Monoclinic Zn4Te3Se from first principles

This crystal was modelled from ZnO (I4/m) by replacing O by Se, then replacing 75% of the Se by Te in an ordered pattern.

Method
The DFT code relaxed the cell in PBEsol, with the DFT code's soft PAW datasets, plane waves to 420 eV, Gaussian smearing of 0.02 eV. A copy was also relaxed with the hybrid HSE06 and the machine-learned potential MACE-MPA-0.

Computing times, on virtual CPUs of a shared AMD EPYC server
Method | k-points | One run
PBEsol | 7×7×7 | 2.1 min on 1 CPU
r2SCAN | 7×7×7 | 1.7 min on 1 CPU
HSE06 | 4×4×4 | 1.7 min on 2 CPUs
MACE-MPA-0 | n/a | under 1 s on 1 CPU
One run is the wall time to compute the 8-atom cell from scratch, at fixed geometry with those k-points, plus any analysis of its bands, orbitals and charges, which differs between methods. Semilocal runs correct the energies, forces and stresses of HSE06 for a coarse k-mesh, and a single run's time leaves them out.

Spin-orbit coupling is left out of the properties listed below, though the crystal holds Te. The HSE06 k-mesh is coarse, which can put its gap about 0.05 eV off. A review of the runs doubts the band gap, volume per atom and bulk modulus from r2SCAN and MACE-MPA-0, as this method may have relaxed the cell to another structure than the given one.

Structure
The crystal is monoclinic (Cm). Its primitive cell in JSON:
{"lattice_angstrom": [[-5.2497, 5.4536, 2.1061], [5.2497, -5.4536, 2.1061], [5.4745, 5.6787, -2.1061]], "species": ["Te", "Te", "Te", "Se", "Zn", "Zn", "Zn", "Zn"], "fractional": [[0.1001, 0.741, 0.8412], [0.8952, 0.2665, 0.1617], [0.7124, 0.891, 0.6034], [0.2916, 0.1077, 0.3993], [0.1276, 0.2819, 0.4094], [0.8728, 0.6973, 0.5701], [0.693, 0.1316, 0.8246], [0.3074, 0.8829, 0.1903]]}

Properties
Method | Band gap (eV) | Formation energy (eV/atom) | Volume per atom (Å³) | Bulk modulus (GPa)
PBEsol | 1.07 | −0.324 | 31.42 | 27
HSE06 | 1.96 | −0.549 | 32.62 | 32
MACE-MPA-0 | n/a | −0.435 | 32.38 | 13

In PBEsol the gap is direct; the valence edge is mainly Te p. The force field Stillinger-Weber disagrees on the volume per atom, giving 35.12 Å³.

Stability
At 0 K, PBEsol finds no imaginary vibration at the zone centre. Its PBEsol energy of mixing from ZnSe and ZnTe in the I4/m structure is +11 meV/atom.